Relaxed structures: Ge7S2SeTe4

In Ge7S2SeTe4, every Ge atom was replaced by Cd, Sn or Pb. Each began in the structure of Ge7S2SeTe4, and the atoms and the lattice relaxed within its symmetry.

Cd7S2SeTe4 (R3m), unstable to distortion according to a learned potential, relaxed in PBEsol (VASP) (doubtful: the result may have an error that comes from the set-up or the analysis):
{"group": "R3m", "cell": {"a": 4.061, "c": 71.26}, "sites": [["Cd", "3a", 0, 0, 0.002], ["Cd", "3a", 0, 0, 0.1464], ["Cd", "3a", 0, 0, 0.2838], ["Cd", "3a", 0, 0, 0.4281], ["Cd", "3a", 0, 0, 0.5655], ["Cd", "3a", 0, 0, 0.7201], ["Cd", "3a", 0, 0, 0.8543], ["S", "3a", 0, 0, 0.0738], ["S", "3a", 0, 0, 0.5002], ["Se", "3a", 0, 0, 0.2102], ["Te", "3a", 0, 0, 0.3606], ["Te", "3a", 0, 0, 0.6429], ["Te", "3a", 0, 0, 0.787], ["Te", "3a", 0, 0, 0.9252]]}

Sn7S2SeTe4 (R3m), held on the lattice of Ge7S2SeTe4, relaxed in r2SCAN (VASP) (doubtful: the result may have an error that comes from the set-up or the analysis):
{"group": "R3m", "cell": {"a": 4.038, "c": 75.044}, "sites": [["S", "3a", 0, 0, 0.5], ["S", "3a", 0, 0, 0.926], ["Se", "3a", 0, 0, 0.79], ["Sn", "3a", 0, 0, 0.1459], ["Sn", "3a", 0, 0, 0.2802], ["Sn", "3a", 0, 0, 0.4338], ["Sn", "3a", 0, 0, 0.572], ["Sn", "3a", 0, 0, 0.7159], ["Sn", "3a", 0, 0, 0.8541], ["Sn", "3a", 0, 0, 0.998], ["Te", "3a", 0, 0, 0.075], ["Te", "3a", 0, 0, 0.2131], ["Te", "3a", 0, 0, 0.3569], ["Te", "3a", 0, 0, 0.6389]]}
